Relaxed structures: MoVS4

In MoVS4, one Mo atom in 4 was replaced by Sb, W or Bi. All runs used one cell of 24 atoms, in which the atoms and the lattice relaxed.

Sb substituting for Mo in MoVS4 (P-6m2), 1 in 4, spin-polarized, relaxed in PBE+D3(BJ) (VASP):
{"group": "P-6m2", "cell": {"a": 6.45, "c": 11.687}, "sites": [["Mo", "3k", 0.0033, 0.5016, 0.5], ["S", "2g", 0, 0, 0.1247], ["S", "2i", "2/3", "1/3", 0.3697], ["S", "6n", 0.1769, 0.3538, 0.364], ["S", "6n", 0.5001, 0.0002, 0.1246], ["Sb", "1b", 0, 0, 0.5], ["V", "1e", "2/3", "1/3", 0], ["V", "3j", 0.1667, 0.3335, 0]]}

W substituting for Mo in MoVS4 (P-6m2), 1 in 4, spin-polarized, relaxed in PBE+D3(BJ) (VASP):
{"group": "P-6m2", "cell": {"a": 6.289, "c": 11.817}, "sites": [["Mo", "3k", 0.5004, 0.0008, 0.5], ["S", "2g", 0, 0, 0.1252], ["S", "2i", "2/3", "1/3", 0.3674], ["S", "6n", 0.1667, 0.3334, 0.3674], ["S", "6n", 0.5, 0, 0.1252], ["V", "1e", "2/3", "1/3", 0], ["V", "3j", 0.1667, 0.3333, 0], ["W", "1b", 0, 0, 0.5]]}

Bi substituting for Mo in MoVS4 (P-6m2), 1 in 4, spin-polarized, relaxed in PBE+D3(BJ) (VASP):
{"group": "P-6m2", "cell": {"a": 6.503, "c": 11.615}, "sites": [["Bi", "1b", 0, 0, 0.5], ["Mo", "3k", 0.0079, 0.504, 0.5], ["S", "2g", 0, 0, 0.125], ["S", "2i", "2/3", "1/3", 0.3708], ["S", "6n", 0.1832, 0.3664, 0.3601], ["S", "6n", 0.5003, 0.0005, 0.1244], ["V", "1e", "2/3", "1/3", 0], ["V", "3j", 0.1667, 0.3333, 0]]}
